Relaxed structures: LaAlB2O6

In LaAlB2O6, every B atom was replaced by Ga or In. Each began in the structure of LaAlB2O6, and the atoms and the lattice relaxed within its symmetry.

LaAlB2O6 (R-3), relaxed in r2SCAN+D3(BJ)-ATM (our DFT code):
{"group": "R-3", "cell": {"a": 4.798, "c": 15.773}, "sites": [["Al", "3b", 0, 0, 0.5], ["B", "6c", 0, 0, 0.2342], ["La", "3a", 0, 0, 0], ["O", "18f", 0.0203, 0.6004, 0.9047]]}

LaAlB2O6 (R-3), relaxed in TM (VASP):
{"group": "R-3", "cell": {"a": 4.812, "c": 15.722}, "sites": [["Al", "3b", 0, 0, 0.5], ["B", "6c", 0, 0, 0.2342], ["La", "3a", 0, 0, 0], ["O", "18f", 0.0193, 0.6005, 0.9049]]}

LaAlB2O6 (R-3), relaxed in AM05 (SIESTA):
{"group": "R-3", "cell": {"a": 4.822, "c": 15.773}, "sites": [["Al", "3b", 0, 0, 0.5], ["B", "6c", 0, 0, 0.2341], ["La", "3a", 0, 0, 0], ["O", "18f", 0.0196, 0.6023, 0.905]]}

LaAlGa2O6 (R-3), relaxed in r2SCAN (our DFT code):
{"group": "R-3", "cell": {"a": 5.024, "c": 17.049}, "sites": [["Al", "3b", 0, 0, 0.5], ["Ga", "6c", 0, 0, 0.1824], ["La", "3a", 0, 0, 0], ["O", "18f", 0.0038, 0.3499, 0.2276]]}

LaAlGa2O6 (R-3), relaxed in r2SCAN+D3(BJ)-ATM (our DFT code):
{"group": "R-3", "cell": {"a": 5.014, "c": 17.009}, "sites": [["Al", "3b", 0, 0, 0.5], ["Ga", "6c", 0, 0, 0.1824], ["La", "3a", 0, 0, 0], ["O", "18f", 0.004, 0.6539, 0.2277]]}

LaAlGa2O6 (R-3), relaxed in TM (VASP):
{"group": "R-3", "cell": {"a": 5.039, "c": 17.019}, "sites": [["Al", "3b", 0, 0, 0.5], ["Ga", "6c", 0, 0, 0.1829], ["La", "3a", 0, 0, 0], ["O", "18f", 0.006, 0.3527, 0.2285]]}

LaAlGa2O6 (R-3), relaxed in AM05 (SIESTA):
{"group": "R-3", "cell": {"a": 5.052, "c": 17.054}, "sites": [["Al", "3b", 0, 0, 0.5], ["Ga", "6c", 0, 0, 0.1826], ["La", "3a", 0, 0, 0], ["O", "18f", 0.0038, 0.3518, 0.2285]]}

LaAlIn2O6 (R-3), relaxed in PBEsol (our DFT code):
{"group": "R-3", "cell": {"a": 5.332, "c": 16.816}, "sites": [["Al", "3b", 0, 0, 0.5], ["In", "6c", 0, 0, 0.1923], ["La", "3a", 0, 0, 0], ["O", "18f", 0.0115, 0.381, 0.2313]]}

LaAlIn2O6 (R-3), relaxed in LDA (GPAW):
{"group": "R-3", "cell": {"a": 5.285, "c": 16.69}, "sites": [["Al", "3b", 0, 0, 0.5], ["In", "6c", 0, 0, 0.1924], ["La", "3a", 0, 0, 0], ["O", "18f", 0.0109, 0.6308, 0.2309]]}

LaAlIn2O6 (R-3), relaxed in r2SCAN+D3(BJ)-ATM (our DFT code):
{"group": "R-3", "cell": {"a": 5.326, "c": 16.88}, "sites": [["Al", "3b", 0, 0, 0.5], ["In", "6c", 0, 0, 0.192], ["La", "3a", 0, 0, 0], ["O", "18f", 0.0121, 0.6313, 0.2306]]}

LaAlIn2O6 (R-3), relaxed in TM (VASP):
{"group": "R-3", "cell": {"a": 5.344, "c": 16.884}, "sites": [["Al", "3b", 0, 0, 0.5], ["In", "6c", 0, 0, 0.1929], ["La", "3a", 0, 0, 0], ["O", "18f", 0.0134, 0.3842, 0.2312]]}

LaAlIn2O6 (R-3), relaxed in AM05 (SIESTA):
{"group": "R-3", "cell": {"a": 5.361, "c": 16.958}, "sites": [["Al", "3b", 0, 0, 0.5], ["In", "6c", 0, 0, 0.1923], ["La", "3a", 0, 0, 0], ["O", "18f", 0.0117, 0.629, 0.2314]]}
